Relaxed structures: Ta2Au

In Ta2Au, a fraction x of the Ta atoms was replaced by Mo. Every composition used one cell of 6 atoms with 4 of these sites, and the atoms and the lattice relaxed.

Ta2Au (Fmmm), relaxed in vdW-DF-cx (VASP):
{"group": "Fmmm", "cell": {"a": 3.631, "b": 4.308, "c": 13.302}, "sites": [["Au", "4a", 0, 0, 0], ["Ta", "8i", 0, 0, 0.3333]]}

Ta3MoAu2 (Amm2), relaxed in PBEsol (our DFT code):
{"group": "Amm2", "cell": {"a": 3.504, "b": 4.313, "c": 13.383}, "sites": [["Au", "2a", 0, 0, 0.0011], ["Au", "2b", 0.5, 0, 0.4995], ["Mo", "2b", 0.5, 0, 0.1698], ["Ta", "2a", 0, 0, 0.3302], ["Ta", "2a", 0, 0, 0.665], ["Ta", "2b", 0.5, 0, 0.8345]]}

Ta3MoAu2 (Amm2), relaxed in HSE06 (our DFT code):
{"group": "Amm2", "cell": {"a": 3.487, "b": 4.361, "c": 13.536}, "sites": [["Au", "2a", 0, 0, 0.0014], ["Au", "2b", 0.5, 0, 0.4994], ["Mo", "2b", 0.5, 0, 0.1706], ["Ta", "2a", 0, 0, 0.3288], ["Ta", "2a", 0, 0, 0.6657], ["Ta", "2b", 0.5, 0, 0.8342]]}

TaMoAu (Cmmm), relaxed in PBEsol (our DFT code):
{"group": "Cmmm", "cell": {"a": 4.29, "b": 13.6, "c": 3.38}, "sites": [["Au", "2a", 0, 0, 0], ["Au", "2c", 0, 0.5, 0.5], ["Mo", "4j", 0, 0.1667, 0.5], ["Ta", "4i", 0, 0.3317, 0]]}

TaMoAu (Cmmm), relaxed in vdW-DF-cx (VASP):
{"group": "Cmmm", "cell": {"a": 4.307, "b": 13.619, "c": 3.384}, "sites": [["Au", "2a", 0, 0, 0], ["Au", "2c", 0, 0.5, 0.5], ["Mo", "4j", 0, 0.1666, 0.5], ["Ta", "4i", 0, 0.3315, 0]]}

TaMoAu (Cmmm), relaxed in HSE06 (our DFT code):
{"group": "Cmmm", "cell": {"a": 4.319, "b": 13.757, "c": 3.37}, "sites": [["Au", "2a", 0, 0, 0], ["Au", "2c", 0, 0.5, 0.5], ["Mo", "4j", 0, 0.1661, 0.5], ["Ta", "4i", 0, 0.33, 0]]}

TaMo3Au2 (Amm2), relaxed in PBEsol (our DFT code):
{"group": "Amm2", "cell": {"a": 3.328, "b": 4.283, "c": 13.582}, "sites": [["Au", "2a", 0, 0, 0.0011], ["Au", "2b", 0.5, 0, 0.4992], ["Mo", "2a", 0, 0, 0.3293], ["Mo", "2a", 0, 0, 0.666], ["Mo", "2b", 0.5, 0, 0.1715], ["Ta", "2b", 0.5, 0, 0.8329]]}

TaMo3Au2 (Amm2), relaxed in HSE06 (our DFT code):
{"group": "Amm2", "cell": {"a": 3.319, "b": 4.32, "c": 13.659}, "sites": [["Au", "2a", 0, 0, 0.0007], ["Au", "2b", 0.5, 0, 0.4997], ["Mo", "2a", 0, 0, 0.3298], ["Mo", "2a", 0, 0, 0.6654], ["Mo", "2b", 0.5, 0, 0.1731], ["Ta", "2b", 0.5, 0, 0.8313]]}

Mo2Au (Fmmm), relaxed in r2SCAN (our DFT code):
{"group": "Fmmm", "cell": {"a": 3.279, "b": 4.348, "c": 13.611}, "sites": [["Au", "4a", 0, 0, 0], ["Mo", "8i", 0, 0, 0.3284]]}

Mo2Au (Fmmm), relaxed in PBEsol (our DFT code):
{"group": "Fmmm", "cell": {"a": 3.271, "b": 4.29, "c": 13.536}, "sites": [["Au", "4a", 0, 0, 0], ["Mo", "8i", 0, 0, 0.329]]}

Mo2Au (Fmmm), relaxed in vdW-DF-cx (VASP):
{"group": "Fmmm", "cell": {"a": 3.277, "b": 4.308, "c": 13.549}, "sites": [["Au", "4a", 0, 0, 0], ["Mo", "8i", 0, 0, 0.3289]]}

Mo2Au (Fmmm), relaxed in HSE06 (our DFT code):
{"group": "Fmmm", "cell": {"a": 3.242, "b": 4.364, "c": 13.58}, "sites": [["Au", "4a", 0, 0, 0], ["Mo", "8i", 0, 0, 0.3277]]}
